Relaxed structures: Ag3SbO4

In Ag3SbO4, every Ag atom was replaced by Li, Na, K or Au. Each began in the structure of Ag3SbO4, and the atoms and the lattice relaxed within its symmetry.

Ag3SbO4 (P-43n), relaxed in r2SCAN (VASP):
{"group": "P-43n", "cell": {"a": 6.27}, "sites": [["Ag", "6c", 0, 0.25, 0.5], ["O", "8e", 0.1754, 0.1754, 0.1754], ["Sb", "2a", 0, 0, 0]]}

Na3SbO4 (P-43n), relaxed in r2SCAN (VASP):
{"group": "P-43n", "cell": {"a": 6.194}, "sites": [["Na", "6c", 0, 0.25, 0.5], ["O", "8e", 0.1764, 0.1764, 0.1764], ["Sb", "2a", 0, 0, 0]]}

Na3SbO4 (P-43n), relaxed in PBEsol (Quantum ESPRESSO):
{"group": "P-43n", "cell": {"a": 6.233}, "sites": [["Na", "6c", 0, 0.25, 0.5], ["O", "8e", 0.176, 0.176, 0.176], ["Sb", "2a", 0, 0, 0]]}

K3SbO4 (P-43n), relaxed in PBEsol (Quantum ESPRESSO):
{"group": "P-43n", "cell": {"a": 6.874}, "sites": [["K", "6c", 0, 0.25, 0.5], ["O", "8e", 0.1597, 0.1597, 0.1597], ["Sb", "2a", 0, 0, 0]]}

Au3SbO4 (P-43n), unstable to distortion according to a learned potential, relaxed in PBEsol (Quantum ESPRESSO):
{"group": "P-43n", "cell": {"a": 6.194}, "sites": [["Au", "6c", 0, 0.25, 0.5], ["O", "8e", 0.1864, 0.1864, 0.1864], ["Sb", "2a", 0, 0, 0]]}

K3SbO4 (P-43n), held on the lattice of Ag3SbO4, relaxed in r2SCAN (VASP):
{"group": "P-43n", "cell": {"a": 6.27}, "sites": [["K", "6c", 0, 0.25, 0.5], ["O", "8e", 0.1706, 0.1706, 0.1706], ["Sb", "2a", 0, 0, 0]]}

K3SbO4 (P-43n), held on the lattice of Ag3SbO4, relaxed in PBEsol (Quantum ESPRESSO):
{"group": "P-43n", "cell": {"a": 6.209}, "sites": [["K", "6c", 0, 0.25, 0.5], ["O", "8e", 0.1725, 0.1725, 0.1725], ["Sb", "2a", 0, 0, 0]]}
